Relaxed structures: ZnSnO3

In ZnSnO3, a fraction x of the Sn atoms was replaced by Ge. Every composition used one cell of 10 atoms with 2 of these sites, and the atoms and the lattice relaxed.

ZnSnO3 (R-3), relaxed in PBEsol (CP2K):
{"group": "R-3", "cell": {"a": 5.374, "c": 14.087}, "sites": [["O", "18f", 0.0048, 0.3029, 0.7502], ["Sn", "6c", 0, 0, 0.1471], ["Zn", "6c", 0, 0, 0.3651]]}

Zn2SnGeO6 (R3), relaxed in PBEsol (CP2K):
{"group": "R3", "cell": {"a": 5.216, "c": 13.893}, "sites": [["Ge", "3a", 0, 0, 0.152], ["O", "9b", 0.0015, 0.7123, 0.2466], ["O", "9b", 0.0016, 0.3673, 0.4193], ["Sn", "3a", 0, 0, 0.8511], ["Zn", "3a", 0, 0, 0.367], ["Zn", "3a", 0, 0, 0.6323]]}

ZnGeO3 (R-3), relaxed in PBE (VASP):
{"group": "R-3", "cell": {"a": 5.045, "c": 14.082}, "sites": [["Ge", "6c", 0, 0, 0.1564], ["O", "18f", 0.0153, 0.3772, 0.4237], ["Zn", "6c", 0, 0, 0.3687]]}
